Orthorhombic MgAlInS4 from first principles

MgAlInS4 was built from MgIn2Se4 (P-42m) by replacing Se by S, then replacing 50% of the In by Al in an ordered pattern.

How was it computed?
r2SCAN: meta-GGA DFT (our DFT code), gave the structure
G0W0@PBE: many-body GW (VASP), at the r2SCAN geometry

Computing times, on virtual CPUs of a shared AMD EPYC server
Method | k-points | One run
r2SCAN (our DFT code) | 4×4×4 | 37 s on 1 CPU
r2SCAN+D3(BJ) (our DFT code) | 4×4×4 | 23 s on 1 CPU
TM (VASP) | 4×4×4 | not given
HSE06 (VASP) | 3×3×2 | not given
DD-RSH-CAM+SOC (our DFT code) | 3×3×2 | 4.8 min on 1 CPU
G0W0@PBE (VASP) | 4×4×3 | not given
QSGW (VASP) | 2×2×2 | not given
One run is the wall time to compute the 7-atom cell from scratch, at fixed geometry with those k-points, plus any analysis of its bands, orbitals and charges, which differs between methods. One run of DD-RSH-CAM+SOC (our DFT code) leaves out the run for its permittivity.

The G0W0@PBE gap is rough, as its basis and k-mesh aren't fully converged. The formation energy's elemental references include the S8 molecule.

Where are the atoms?
The crystal is orthorhombic (P222). Its primitive cell in JSON:
{"lattice_angstrom": [[5.1589, 0.0, 0.0], [0.0, 5.568, 0.0], [0.0, 0.0, 5.7422]], "species": ["Mg", "S", "S", "S", "S", "Al", "In"], "fractional": [[0.0, 0.0, 0.0], [0.2796, 0.2431, 0.2527], [0.2796, 0.7569, 0.7473], [0.7204, 0.7569, 0.2527], [0.7204, 0.2431, 0.7473], [0.5, 0.0, 0.5], [0.0, 0.5, 0.5]]}

What is known of its stability?
At 0 K, r2SCAN finds no imaginary vibration at the zone centre. Its r2SCAN energy of mixing from MgIn2S4 and MgAl2S4 in the P-42m structure is −4 meV/atom.

What does the calculation predict?
Property | Method and value
Band gap (eV) | r2SCAN gives 2.38, G0W0@PBE gives 3.32
Formation energy (eV/atom) | r2SCAN gives −1.216
Volume per atom (Å³) | r2SCAN gives 23.56
Mean static permittivity | r2SCAN gives 7.6

In r2SCAN the gap is indirect; the valence edge is mainly S p; the conduction edge is mainly In s and S p. QSGW tends to overestimate gaps. The self-consistent QSGW in the program VASP gives a band gap of 4.02 eV.